Orthorhombic Na2InGaS4 from first principles

Na2InGaS4 was built from Ag2InGaTe4 (I-42m) by replacing Ag by Na, then rearranging the Ga and In atoms into a pattern of space group Amm2, then replacing Te by S.

We optimised the atoms and lattice with plane-wave HSE06 in VASP, keeping the symmetry. We then ran LMBJ (VASP) on the result. For comparison we relaxed it with r2SCAN (VASP) and LAK (VASP).

Computing times, on virtual CPUs of a shared Intel Xeon server
Method | k-points | One run
HSE06 (VASP) | 4×2×2 | 5.3 min on 4 CPUs
r2SCAN (VASP) | 7×4×4 | 2.9 min on 1 CPU
LAK (VASP) | 7×4×4 | 3.7 min on 1 CPU
LMBJ (VASP) | 7×4×4 | 4.1 min on 1 CPU
sX-LDA (VASP) | 4×2×2 | 5.1 min on 4 CPUs
One run is the wall time to compute the 8-atom cell from scratch, at fixed geometry with those k-points, plus any analysis of its bands, orbitals and charges, which differs between methods. Semilocal runs correct the energies, forces and stresses of HSE06 (VASP) and sX-LDA (VASP) for a coarse k-mesh, and a single run's time leaves them out.

The formation energy's elemental references include the S8 molecule. LMBJ is a local form of the modified Becke-Johnson model potential for band gaps. The HSE06 k-mesh is coarse, which can put its gap about 0.05 eV off.

The crystal is orthorhombic (Amm2). Its primitive cell in POSCAR format:
Na2InGaS4
1.0
2.7357 2.7357 0
-2.741 2.741 6.644
2.741 -2.741 6.644
Ga In Na S
1 1 2 4
Direct
0 0.4966 0.4966
0 0.0029 0.0029
0.5 0.9934 0.5066
0.5 0.5066 0.9934
0 0.1547 0.6343
0 0.6343 0.1547
0.5 0.1156 0.1156
0.5 0.5959 0.5959

Na has 4 S at 2.67 to 2.78 Å; In has 4 S at 2.45 to 2.48 Å; Ga has 4 S at 2.30 to 2.34 Å.

Band gap (eV): HSE06 gives 2.67, r2SCAN gives 2.00, LAK gives 2.21, LMBJ gives 3.37
Formation energy (eV/atom): HSE06 gives −0.972, r2SCAN gives −1.055, LAK gives −1.161
Volume per atom (Å³): HSE06 gives 24.91, r2SCAN gives 24.72, LAK gives 24.96
Harmonic-mean electron mass (m_e): HSE06 gives 0.255, r2SCAN gives 0.257, LAK gives 0.264, LMBJ gives 0.407

In HSE06 the valence edge is mainly S p; the conduction edge is mainly S s and Ga s. Local-orbital PBEsol in the program GPAW disagrees on the harmonic-mean electron mass, giving 0.696 m_e.

At 0 K, PBEsol in the program VASP finds almost no stiffness against one strain.